Computed properties of ScAl3O6 (P-6m2)

This crystal was derived from ScGa3O6 (P-6m2; itself made from ScInO3 by substitution) by replacing Ga by Al.

We optimised the atoms and lattice with plane-wave HSE06 in VASP, keeping the symmetry. For comparison we relaxed it with r2SCAN (VASP), the machine-learned potential SevenNet-l3i5 and SCAN+rVV10 (VASP).

Computing times, on virtual CPUs of a shared AMD EPYC server
Method | k-points | One run
HSE06 (VASP) | 7×7×2 | not given
r2SCAN (VASP) | 9×9×2 | not given
SCAN+rVV10 (VASP) | 9×9×2 | not given
rSCAN (GPAW) | 9×9×2 | 13 min on 2 CPUs
HSE12 (VASP) | 5×5×1 | not given
SevenNet-l3i5 | n/a | under 1 s on 1 CPU
One run is the wall time to compute the 10-atom cell from scratch, at fixed geometry with those k-points, plus any analysis of its bands, orbitals and charges, which differs between methods. Semilocal runs correct the energies, forces and stresses of HSE06 (VASP) for a coarse k-mesh, and a single run's time leaves them out.

A machine-learned potential finds that this structure, once disturbed, distorts and gains at least 157 meV per atom. SCAN+rVV10 is the meta-GGA SCAN with nonlocal correlation for dispersion forces. SCAN+rVV10 typically makes a semiconductor's gap 0.8 eV too narrow. The HSE06 k-mesh is coarse, which can put its gap about 0.05 eV off.

Property | HSE06 | r2SCAN | SevenNet-l3i5 | SCAN+rVV10
Band gap (eV) | 4.38 | 3.14 | n/a | 3.14
Formation energy (eV/atom) | −3.014 | −3.163 | −2.857 | −3.248
Volume per atom (Å³) | 10.09 | 10.12 | 10.41 | 10.04
Bulk modulus (GPa) | n/a | n/a | 201 | n/a
Harmonic-mean electron mass (m_e) | n/a | 0.670 | n/a | 0.668
Harmonic-mean hole mass (m_e) | n/a | 0.92 | n/a | 0.90
Shear modulus (GPa) | n/a | n/a | 40 | n/a

In HSE06 the gap is indirect; the valence edge is mainly O p. PBEsol in the program VASP disagrees on the shear modulus, giving 62 GPa.

At 0 K, PBEsol in the program VASP finds it unstable, with imaginary vibration at the zone centre (down to 154i cm⁻¹).

The crystal is hexagonal (P-6m2). Its primitive cell in POSCAR format:
ScAl3O6
1.0
3.1523 0 0
-1.5762 2.73 0
0 0 11.7249
O Sc Al
6 1 3
Direct
0 0 0.5
0 0 0
0.6667 0.3333 0.8157
0.6667 0.3333 0.1843
0.3333 0.6667 0.6618
0.3333 0.6667 0.3382
0.6667 0.3333 0
0.3333 0.6667 0.5
0 0 0.2622
0 0 0.7378

Sc has 5 O at 1.82 to 2.16 Å.